Relaxed structures: Ag3In

The outermost plane of In on both faces of a (111) film of Ag3In was replaced by Sn, Au or Bi. The film has 16 atoms in its cell. They relaxed, at the in-plane lattice that an earlier step gave it.

A (111) film of Ag3In, about 10 Å thick, relaxed in PBEsol (VASP):
16
Lattice="5.8472 0 0 -2.9236 5.0639 0 0 0 20.1673" pbc="T T F"
In 0 3.376 6.251
Ag 1.444 0.833 6.515
Ag 4.404 0.833 6.515
Ag 2.924 3.397 6.515
Ag 0 1.701 8.894
In 2.924 1.688 8.854
Ag -1.45 4.213 8.894
Ag 1.45 4.213 8.894
In 0 0 11.314
Ag -1.45 2.539 11.273
Ag 1.45 2.539 11.273
Ag 0 5.051 11.273
Ag 1.48 0.855 13.653
Ag 4.367 0.855 13.653
Ag 2.924 3.355 13.653
In 0 3.376 13.917

A (111) film of Ag3In, about 10 Å thick, with Sn for the outermost In, relaxed in PBEsol (VASP):
16
Lattice="5.8472 0 0 -2.9236 5.0639 0 0 0 20.6404" pbc="T T F"
Sn 0 3.376 6.502
Ag 1.451 0.838 6.773
Ag 4.397 0.838 6.773
Ag 2.924 3.389 6.773
Ag 0 1.709 9.118
Ag -1.444 4.209 9.118
Ag 1.444 4.209 9.118
In 2.924 1.688 9.159
In 0 0 11.481
Ag -1.444 2.542 11.522
Ag 1.444 2.542 11.522
Ag 0 5.043 11.522
Ag 1.473 0.85 13.867
Ag 4.374 0.85 13.867
Ag 2.924 3.363 13.867
Sn 0 3.376 14.138

A (111) film of Ag3In, about 10 Å thick, with Au for the outermost In, relaxed in PBEsol (VASP):
16
Lattice="5.8472 0 0 -2.9236 5.0639 0 0 0 20.6404" pbc="T T F"
Ag 1.446 0.835 6.789
Ag 4.402 0.835 6.789
Au 0 3.376 6.842
Ag 2.924 3.394 6.789
Ag 0 1.691 9.138
In 2.924 1.688 9.099
Ag -1.459 4.219 9.138
Ag 1.459 4.219 9.138
In 0 0 11.542
Ag -1.459 2.533 11.503
Ag 1.459 2.533 11.503
Ag 0 5.061 11.503
Au 0 3.376 13.798
Ag 1.478 0.853 13.851
Ag 4.369 0.853 13.851
Ag 2.924 3.357 13.851

A (111) film of Ag3In, about 10 Å thick, with Bi for the outermost In, relaxed in PBEsol (VASP):
16
Lattice="5.8472 0 0 -2.9236 5.0639 0 0 0 20.6404" pbc="T T F"
Bi 0 3.376 6.17
Ag 1.455 0.84 6.835
Ag 4.393 0.84 6.835
Ag 2.924 3.384 6.835
Ag 0 1.734 9.101
Ag -1.422 4.197 9.101
Ag 1.422 4.197 9.101
In 2.924 1.688 9.225
In 0 0 11.415
Ag -1.422 2.555 11.539
Ag 1.422 2.555 11.539
Ag 0 5.017 11.539
Ag 1.469 0.848 13.806
Ag 4.378 0.848 13.806
Ag 2.924 3.367 13.806
Bi 0 3.376 14.471
